Relaxed structures: InGaSb2

In InGaSb2, every Sb atom was replaced by P, As or Bi. Each began in the structure of InGaSb2, and the atoms and the lattice relaxed within its symmetry.

InGaBi2 (P3m1), relaxed in PBEsol (VASP):
{"group": "P3m1", "cell": {"a": 4.6, "c": 7.587}, "sites": [["Bi", "1a", 0, 0, 0.3611], ["Bi", "1b", "1/3", "2/3", 0.8873], ["Ga", "1a", 0, 0, 0.9985], ["In", "1b", "1/3", "2/3", 0.5031]]}
